Trigonal In6BP2Sb5 from first principles

This crystal was modelled from In6GaAs2Sb5 (R3m; itself made from InSb by substitution) by replacing As by P, then replacing Ga by B.

We optimised the atoms and lattice with plane-wave r2SCAN in VASP, keeping the symmetry. For comparison we relaxed it with PBEsol (VASP) and the machine-learned potential PET-MAD-S 1.6.

Computing times, on virtual CPUs of a shared Intel Xeon server
Method | k-points | One run
r2SCAN (VASP) | 8×8×8 | 11 min on 16 CPUs
PBEsol (VASP) | 8×8×8 | 6.7 min on 16 CPUs
PET-MAD-S 1.6 | n/a | under 1 s on 1 CPU
One run is the wall time to compute the 14-atom cell from scratch, at fixed geometry with those k-points, plus any analysis of its bands, orbitals and charges, which differs between methods.

A machine-learned potential finds that this structure, once disturbed, distorts and gains at least 102 meV per atom. The formation energy's elemental references include orthorhombic P. The density of states is a broadened average over interpolated bands, and can be 20% or more from the value at the Fermi level itself.

Property | r2SCAN | PBEsol | PET-MAD-S 1.6
Formation energy (eV/atom) | 0.025 | 0.164 | 0.021
Volume per atom (Å³) | 30.56 | 29.96 | 30.32
Density of states within 0.4 eV of E_F (states/eV per atom) | 0.09 | 0.12 | n/a

It has no band gap in r2SCAN.

At 0 K, PET-MAD-S 1.6 finds it unstable, with imaginary vibration at the zone centre (down to 117i cm⁻¹). In r2SCAN it is unstable against its elements.

Trigonal, R3m (No. 160, hexagonal axes), with a = 4.425 Å, c = 75.695 Å
B 3a (0, 0, 0.4259)
P 3a (0, 0, 0.0995), 3a (0, 0, 0.4005)
In 3a (0, 0, 0.0059), 3a (0, 0, 0.2877), 3a (0, 0, 0.5695), 3a (0, 0, 0.8512), 3a (0, 0, 0.1328), 3a (0, 0, 0.7243)
Sb 3a (0, 0, 0.9686), 3a (0, 0, 0.2505), 3a (0, 0, 0.5324), 3a (0, 0, 0.8143), 3a (0, 0, 0.6867)